Relaxed structures: NiFe

In NiFe, every Ni atom was replaced by Mn, Pd or Pt. Each began in the structure of NiFe, and the atoms and the lattice relaxed within its symmetry.

PtFe (Pm-3m), held on the lattice of NiFe, spin-polarized, relaxed in LDA (Quantum ESPRESSO):
{"group": "Pm-3m", "cell": {"a": 2.768}, "sites": [["Fe", "1a", 0, 0, 0], ["Pt", "1b", 0.5, 0.5, 0.5]]}
